Relaxed structures: NbPt2

A uniaxial stress strained NbPt2 along [010]. Positive strain is tensile. The atoms and the rest of the lattice relaxed, so that the only stress is the imposed one.

NbPt2 (Immm), relaxed in optB86b-vdW (VASP):
{"group": "Immm", "cell": {"a": 2.814, "b": 3.986, "c": 8.521}, "sites": [["Nb", "2a", 0, 0, 0], ["Pt", "4i", 0, 0, 0.3354]]}

NbPt2 (Immm), relaxed in rMS-RPBEl (VASP):
{"group": "Immm", "cell": {"a": 2.791, "b": 3.958, "c": 8.471}, "sites": [["Nb", "2a", 0, 0, 0], ["Pt", "4i", 0, 0, 0.3353]]}

NbPt2 (Immm), +1% uniaxial strain along [010], relaxed in r2SCAN (our DFT code):
{"group": "Immm", "cell": {"a": 2.797, "b": 4.01, "c": 8.483}, "sites": [["Nb", "2a", 0, 0, 0], ["Pt", "4i", 0, 0, 0.3352]]}

NbPt2 (Immm), +1% uniaxial strain along [010], relaxed in PBEsol (our DFT code):
{"group": "Immm", "cell": {"a": 2.778, "b": 3.994, "c": 8.423}, "sites": [["Nb", "2a", 0, 0, 0], ["Pt", "4i", 0, 0, 0.3352]]}

NbPt2 (Immm), +1% uniaxial strain along [010], relaxed in optB86b-vdW (VASP):
{"group": "Immm", "cell": {"a": 2.804, "b": 4.026, "c": 8.488}, "sites": [["Nb", "2a", 0, 0, 0], ["Pt", "4i", 0, 0, 0.3351]]}

NbPt2 (Immm), +1% uniaxial strain along [010], relaxed in r2SCAN+SOC (our DFT code):
{"group": "Immm", "cell": {"a": 2.795, "b": 4.008, "c": 8.479}, "sites": [["Nb", "2a", 0, 0, 0], ["Pt", "4i", 0, 0, 0.3351]]}

NbPt2 (Immm), +1% uniaxial strain along [010], relaxed in rMS-RPBEl (VASP):
{"group": "Immm", "cell": {"a": 2.781, "b": 3.998, "c": 8.438}, "sites": [["Nb", "2a", 0, 0, 0], ["Pt", "4i", 0, 0, 0.3349]]}

NbPt2 (Immm), +1% uniaxial strain along [010], relaxed in HISS (our DFT code):
{"group": "Immm", "cell": {"a": 2.762, "b": 4.006, "c": 8.432}, "sites": [["Nb", "2a", 0, 0, 0], ["Pt", "4i", 0, 0, 0.3351]]}

NbPt2 (Immm), +1% uniaxial strain along [010], relaxed in HSE06 (our DFT code):
{"group": "Immm", "cell": {"a": 2.775, "b": 4.009, "c": 8.451}, "sites": [["Nb", "2a", 0, 0, 0], ["Pt", "4i", 0, 0, 0.3351]]}

NbPt2 (Immm), +2% uniaxial strain along [010], relaxed in r2SCAN (our DFT code):
{"group": "Immm", "cell": {"a": 2.787, "b": 4.05, "c": 8.449}, "sites": [["Nb", "2a", 0, 0, 0], ["Pt", "4i", 0, 0, 0.3348]]}

NbPt2 (Immm), +2% uniaxial strain along [010], relaxed in PBEsol (our DFT code):
{"group": "Immm", "cell": {"a": 2.77, "b": 4.033, "c": 8.39}, "sites": [["Nb", "2a", 0, 0, 0], ["Pt", "4i", 0, 0, 0.3348]]}

NbPt2 (Immm), +2% uniaxial strain along [010], relaxed in optB86b-vdW (VASP):
{"group": "Immm", "cell": {"a": 2.794, "b": 4.066, "c": 8.455}, "sites": [["Nb", "2a", 0, 0, 0], ["Pt", "4i", 0, 0, 0.3347]]}

NbPt2 (Immm), +2% uniaxial strain along [010], relaxed in r2SCAN+SOC (our DFT code):
{"group": "Immm", "cell": {"a": 2.785, "b": 4.048, "c": 8.445}, "sites": [["Nb", "2a", 0, 0, 0], ["Pt", "4i", 0, 0, 0.3348]]}

NbPt2 (Immm), +2% uniaxial strain along [010], relaxed in rMS-RPBEl (VASP):
{"group": "Immm", "cell": {"a": 2.772, "b": 4.037, "c": 8.406}, "sites": [["Nb", "2a", 0, 0, 0], ["Pt", "4i", 0, 0, 0.3346]]}

NbPt2 (Immm), +2% uniaxial strain along [010], relaxed in HISS (our DFT code):
{"group": "Immm", "cell": {"a": 2.754, "b": 4.046, "c": 8.396}, "sites": [["Nb", "2a", 0, 0, 0], ["Pt", "4i", 0, 0, 0.3346]]}

NbPt2 (Immm), +2% uniaxial strain along [010], relaxed in HSE06 (our DFT code):
{"group": "Immm", "cell": {"a": 2.766, "b": 4.048, "c": 8.416}, "sites": [["Nb", "2a", 0, 0, 0], ["Pt", "4i", 0, 0, 0.3347]]}

NbPt2 (Immm), +3% uniaxial strain along [010], relaxed in r2SCAN (our DFT code):
{"group": "Immm", "cell": {"a": 2.779, "b": 4.09, "c": 8.416}, "sites": [["Nb", "2a", 0, 0, 0], ["Pt", "4i", 0, 0, 0.3344]]}

NbPt2 (Immm), +3% uniaxial strain along [010], relaxed in PBEsol (our DFT code):
{"group": "Immm", "cell": {"a": 2.761, "b": 4.073, "c": 8.359}, "sites": [["Nb", "2a", 0, 0, 0], ["Pt", "4i", 0, 0, 0.3345]]}

NbPt2 (Immm), +3% uniaxial strain along [010], relaxed in optB86b-vdW (VASP):
{"group": "Immm", "cell": {"a": 2.786, "b": 4.106, "c": 8.424}, "sites": [["Nb", "2a", 0, 0, 0], ["Pt", "4i", 0, 0, 0.3344]]}

NbPt2 (Immm), +3% uniaxial strain along [010], relaxed in r2SCAN+SOC (our DFT code):
{"group": "Immm", "cell": {"a": 2.777, "b": 4.088, "c": 8.412}, "sites": [["Nb", "2a", 0, 0, 0], ["Pt", "4i", 0, 0, 0.3344]]}

NbPt2 (Immm), +3% uniaxial strain along [010], relaxed in rMS-RPBEl (VASP):
{"group": "Immm", "cell": {"a": 2.764, "b": 4.077, "c": 8.375}, "sites": [["Nb", "2a", 0, 0, 0], ["Pt", "4i", 0, 0, 0.3343]]}

NbPt2 (Immm), +3% uniaxial strain along [010], relaxed in HISS (our DFT code):
{"group": "Immm", "cell": {"a": 2.748, "b": 4.085, "c": 8.36}, "sites": [["Nb", "2a", 0, 0, 0], ["Pt", "4i", 0, 0, 0.3342]]}

NbPt2 (Immm), +3% uniaxial strain along [010], relaxed in HSE06 (our DFT code):
{"group": "Immm", "cell": {"a": 2.759, "b": 4.088, "c": 8.382}, "sites": [["Nb", "2a", 0, 0, 0], ["Pt", "4i", 0, 0, 0.3343]]}

NbPt2 (Immm), +3% uniaxial strain along [010], relaxed in optB88-vdW (SIESTA):
{"group": "Immm", "cell": {"a": 2.804, "b": 4.121, "c": 8.474}, "sites": [["Nb", "2a", 0, 0, 0], ["Pt", "4i", 0, 0, 0.3348]]}

NbPt2 (Immm), +3% uniaxial strain along [010], other dimensions held, relaxed in r2SCAN (our DFT code):
{"group": "Immm", "cell": {"a": 2.807, "b": 4.09, "c": 8.519}, "sites": [["Nb", "2a", 0, 0, 0], ["Pt", "4i", 0, 0, 0.335]]}

NbPt2 (Immm), +3% uniaxial strain along [010], other dimensions held, relaxed in PBEsol (our DFT code):
{"group": "Immm", "cell": {"a": 2.788, "b": 4.073, "c": 8.456}, "sites": [["Nb", "2a", 0, 0, 0], ["Pt", "4i", 0, 0, 0.3349]]}

NbPt2 (Immm), +3% uniaxial strain along [010], other dimensions held, relaxed in optB86b-vdW (VASP):
{"group": "Immm", "cell": {"a": 2.814, "b": 4.106, "c": 8.522}, "sites": [["Nb", "2a", 0, 0, 0], ["Pt", "4i", 0, 0, 0.3348]]}

NbPt2 (Immm), +3% uniaxial strain along [010], other dimensions held, relaxed in r2SCAN+SOC (our DFT code):
{"group": "Immm", "cell": {"a": 2.805, "b": 4.088, "c": 8.514}, "sites": [["Nb", "2a", 0, 0, 0], ["Pt", "4i", 0, 0, 0.3349]]}

NbPt2 (Immm), +3% uniaxial strain along [010], other dimensions held, relaxed in rMS-RPBEl (VASP):
{"group": "Immm", "cell": {"a": 2.791, "b": 4.077, "c": 8.471}, "sites": [["Nb", "2a", 0, 0, 0], ["Pt", "4i", 0, 0, 0.3347]]}

NbPt2 (Immm), +3% uniaxial strain along [010], other dimensions held, relaxed in HISS (our DFT code):
{"group": "Immm", "cell": {"a": 2.771, "b": 4.085, "c": 8.47}, "sites": [["Nb", "2a", 0, 0, 0], ["Pt", "4i", 0, 0, 0.3348]]}

NbPt2 (Immm), +3% uniaxial strain along [010], other dimensions held, relaxed in HSE06 (our DFT code):
{"group": "Immm", "cell": {"a": 2.785, "b": 4.088, "c": 8.486}, "sites": [["Nb", "2a", 0, 0, 0], ["Pt", "4i", 0, 0, 0.3348]]}
